Tetragonal BeGaAlSe4 from first principles

The starting structure is a calculated one from the Alexandria database (agm005056336).

Structure relaxed by HSE06 in our DFT code. Relaxed separately: r2SCAN (our DFT code), the hybrid B3LYP+SOC (our DFT code) and the machine-learned potential PET-OMAD-S.

Computing times, on virtual CPUs of a shared AMD EPYC server
Method | k-points | One run
HSE06 (our DFT code) | 6×6×6 | 82 s on 4 CPUs
HSE06 (VASP) | 3×3×3 | not given
r2SCAN (our DFT code) | 6×6×6 | 62 s on 1 CPU
r2SCAN+D3(BJ) (our DFT code) | 6×6×6 | 34 s on 1 CPU
TASK (VASP) | 6×6×6 | not given
B3LYP+SOC (our DFT code) | 3×3×3 | 3.7 min on 2 CPUs
PET-OMAD-S | n/a | under 1 s on 1 CPU
One run is the wall time to compute the 7-atom cell from scratch, at fixed geometry with those k-points, plus any analysis of its bands, orbitals and charges, which differs between methods. Semilocal runs correct the energies, forces and stresses of HSE06 (VASP) and B3LYP+SOC (our DFT code) for a coarse k-mesh, and a single run's time leaves them out.

B3LYP is a global hybrid with parameters that were fitted to molecules.

The crystal is tetragonal (I-4). Its primitive cell in POSCAR format:
BeGaAlSe4
1.0
2.716 -2.716 5.3396
-2.716 2.716 5.3396
-2.716 -2.716 -5.3396
Be Al Ga Se
1 1 1 4
Direct
0 0 0
0.75 0.25 0.5
0.25 0.75 0.5
0.6422 0.1352 0.0034
0.8648 0.8682 0.5069
0.1318 0.6388 0.9966
0.3612 0.3578 0.4931

Be has 4 Se at 2.25 Å; Al has 4 Se at 2.40 Å; Ga has 4 Se at 2.42 Å.

At 0 K, HSE06 finds no imaginary vibration at the zone centre.

Property | HSE06 | r2SCAN | B3LYP+SOC | PET-OMAD-S
Band gap (eV) | 2.78 | 2.34 | 2.77 | n/a
Formation energy (eV/atom) | −0.880 | −0.889 | n/a | −0.725
Volume per atom (Å³) | 22.51 | 22.50 | 23.57 | 21.96
Bulk modulus (GPa) | n/a | n/a | 47 | 48
Harmonic-mean electron mass (m_e) | n/a | 0.216 | n/a | n/a
Harmonic-mean hole mass (m_e) | n/a | 0.45 | n/a | n/a

In HSE06 the gap is direct; the valence edge is mainly Se p; the conduction edge is mainly Ga s, Se s and Se p. Local-orbital LDA in the program GPAW disagrees on the band gap, giving 1.62 eV.